Relaxed structures: WCo3

One point defect at a time was put into WCo3: C interstitial; B interstitial. The perfect cell has 32 atoms. Its lattice was held, and the atoms relaxed.

A neutral C interstitial in WCo3 (Pm-3m), 32-atom cell, spin-polarized, relaxed in PBE (Quantum ESPRESSO):
{"group": "Pm-3m", "cell": {"a": 7.183}, "sites": [["C", "1b", 0.5, 0.5, 0.5], ["Co", "6e", 0, 0, 0.2501], ["Co", "6f", 0.2408, 0.5, 0.5], ["Co", "12h", 0, 0.2487, 0.5], ["W", "8g", 0.246, 0.246, 0.246]]}

A neutral B interstitial in WCo3 (Pm-3m), 32-atom cell, spin-polarized, relaxed in PBE (Quantum ESPRESSO):
{"group": "Pm-3m", "cell": {"a": 7.183}, "sites": [["B", "1b", 0.5, 0.5, 0.5], ["Co", "6e", 0, 0, 0.2496], ["Co", "6f", 0.2337, 0.5, 0.5], ["Co", "12h", 0, 0.2475, 0.5], ["W", "8g", 0.2477, 0.2477, 0.2477]]}
